Relaxed structures: InSnBi

In InSnBi, every In atom was replaced by Hg or Tl. Each began in the structure of InSnBi, and the atoms and the lattice relaxed within its symmetry.

InSnBi (I4mm), relaxed in PBEsol+D3 (GPAW):
{"group": "I4mm", "cell": {"a": 3.524, "c": 12.929}, "sites": [["Bi", "2a", 0, 0, 0.327], ["In", "2a", 0, 0, 0.9999], ["Sn", "2a", 0, 0, 0.6572]]}

InSnBi (I4mm), relaxed in mBEEF (VASP):
{"group": "I4mm", "cell": {"a": 3.591, "c": 12.993}, "sites": [["Bi", "2a", 0, 0, 0.3247], ["In", "2a", 0, 0, 0.9994], ["Sn", "2a", 0, 0, 0.6599]]}

HgSnBi (I4mm), relaxed in PBEsol+D3 (GPAW) (doubtful: it relaxed to a cell whose proportions differ from the given one's by over 8%):
{"group": "I4mm", "cell": {"a": 3.585, "c": 12.156}, "sites": [["Bi", "2a", 0, 0, 0.3286], ["Hg", "2a", 0, 0, 0.0005], ["Sn", "2a", 0, 0, 0.6551]]}

HgSnBi (I4mm), relaxed in mBEEF (VASP) (doubtful: it relaxed to a cell whose proportions differ from the given one's by over 8%):
{"group": "I4mm", "cell": {"a": 3.649, "c": 12.372}, "sites": [["Bi", "2a", 0, 0, 0.3233], ["Hg", "2a", 0, 0, 0.9999], ["Sn", "2a", 0, 0, 0.6609]]}

TlSnBi (I4mm), unstable to distortion according to a learned potential, relaxed in PBEsol+D3 (GPAW) (doubtful: it relaxed to a cell whose proportions differ from the given one's by over 8%):
{"group": "I4mm", "cell": {"a": 3.598, "c": 12.936}, "sites": [["Bi", "2a", 0, 0, 0.3193], ["Sn", "2a", 0, 0, 0.6652], ["Tl", "2a", 0, 0, 0.9996]]}

HgSnBi (I4mm), held on the lattice of InSnBi, relaxed in PBEsol (VASP):
{"group": "I4mm", "cell": {"a": 3.582, "c": 12.905}, "sites": [["Bi", "2a", 0, 0, 0.3303], ["Hg", "2a", 0, 0, 0], ["Sn", "2a", 0, 0, 0.6538]]}

HgSnBi (I4mm), held on the lattice of InSnBi, relaxed in PBEsol+D3 (GPAW):
{"group": "I4mm", "cell": {"a": 3.526, "c": 12.915}, "sites": [["Bi", "2a", 0, 0, 0.3284], ["Hg", "2a", 0, 0, 0.0012], ["Sn", "2a", 0, 0, 0.6544]]}

HgSnBi (I4mm), held on the lattice of InSnBi, relaxed in mBEEF (VASP):
{"group": "I4mm", "cell": {"a": 3.591, "c": 12.991}, "sites": [["Bi", "2a", 0, 0, 0.325], ["Hg", "2a", 0, 0, 0.9997], ["Sn", "2a", 0, 0, 0.6594]]}
